Ga6AlBi7 (R3m)

This crystal was derived from Ga6AlSb7 (R3m; itself made from GaSb by substitution) by replacing Sb by Bi.

How was it computed?
The DFT code relaxed the cell in r2SCAN, with the DFT code's soft PAW datasets, plane waves to 500 eV, Gaussian smearing of 0.1 eV. A copy was also relaxed with PBEsol.

Computing times, on virtual CPUs of a shared AMD EPYC server
Method | k-points | One run
r2SCAN | 8×8×8 | 2 min on 4 CPUs
PBEsol | 8×8×8 | 3.2 min on 2 CPUs
r2SCAN+D4 | 8×8×8 | 2.6 min on 2 CPUs
One run is the wall time to compute the 14-atom cell from scratch, at fixed geometry with those k-points, plus any analysis of its bands, orbitals and charges, which differs between methods.

For the thermal conductivity, force constants were fitted to randomly displaced supercells, with k-meshes of their own, for the phonons' Boltzmann equation with three-phonon, four-phonon and isotope scattering. The crystal is perfect, ordered and at its 0 K volume, and conduction and scattering by electrons are left out. With r2SCAN or PBEsol, half of about 90 measured crystals came within a fifth and nine in ten within a factor of 2, not counting the softest and most anharmonic, for which no value is given. Where a gap was too narrow for Born charges, long-range dipole forces are left out, which in tests changed a value by up to about 10%. A random alloy can conduct several times less than an ordered one, and tens of times less if its masses differ widely. A learned potential lacks long-range dipole forces, and is typically 10 to 25% from DFT.

What does the calculation predict?
Formation energy (eV/atom): r2SCAN gives −0.018, PBEsol gives 0.063
Volume per atom (Å³): r2SCAN gives 32.10, PBEsol gives 31.79
Mean lattice thermal conductivity at 300 K (W/(m K)): r2SCAN gives 15.5, PBEsol gives 9.7
Bulk modulus (GPa): PBEsol gives 42

It has no band gap in r2SCAN. With a new fit of force constants to other supercells, with denser k-meshes, and a denser mesh of phonons, r2SCAN gives a mean lattice thermal conductivity at 300 K of 17.4 W/(m K).

What is known of its stability?
At 0 K, r2SCAN finds no imaginary vibration at the zone centre.

Where are the atoms?
The crystal is trigonal, R3m (No. 160, hexagonal axes), with a = 4.499 Å, c = 76.902 Å. Its sites are Al 3a (0, 0, 0.4287); Ga 3a (0, 0, 0.0000), 3a (0, 0, 0.7141), 3a (0, 0, 0.1430), 3a (0, 0, 0.8573), 3a (0, 0, 0.5715), 3a (0, 0, 0.2857); Bi 3a (0, 0, 0.6784), 3a (0, 0, 0.3927), 3a (0, 0, 0.1072), 3a (0, 0, 0.8215), 3a (0, 0, 0.5357), 3a (0, 0, 0.2500), 3a (0, 0, 0.9642).